Computed properties of RuPtCuAl (P4mm)

RuPtCuAl was derived from RuNiCuAl (P4mm; itself made from RuAl by substitution) by replacing Ni by Pt.

We optimised the atoms and lattice with plane-wave PBEsol in VASP, keeping the symmetry. For comparison we relaxed it with the machine-learned potential SevenNet-l3i5.

Computing times, on virtual CPUs of a shared server
Method | k-points | One run
PBEsol (VASP) | 12×12×7 | 60 s on 1 CPU
r2SCAN (VASP) | 12×12×7 | 5.8 min on 1 CPU
SevenNet-l3i5 | n/a | under 1 s on 1 CPU
One run is the wall time to compute the 4-atom cell from scratch, at fixed geometry with those k-points, plus any analysis of its bands, orbitals and charges, which differs between methods.

The density of states is a broadened average over interpolated bands, and can be 20% or more from the value at the Fermi level itself. The Fermi velocity is from interpolated bands, which at times puts it 10 to 20% too low.

The crystal is tetragonal (P4mm). Its primitive cell in extended XYZ format, in Å:
4
Lattice="0 2.1141 -2.1141 0 2.1141 2.1141 5.9153 0 0" pbc="T T T"
Al 0.036 0 0
Pt 4.439 2.114 0
Cu 2.907 0 0
Ru 1.491 2.114 0

Property | PBEsol | SevenNet-l3i5
Formation energy (eV/atom) | −0.347 | −0.501
Volume per atom (Å³) | 13.22 | 13.53
Bulk modulus (GPa) | n/a | 215
Density of states at E_F (states/eV per atom) | 0.98 | n/a
Mean Fermi velocity (10⁵ m/s) | 2.8 | n/a

It has no band gap in PBEsol.

At 0 K, SevenNet-l3i5 finds no imaginary vibration in a supercell of 16 atoms.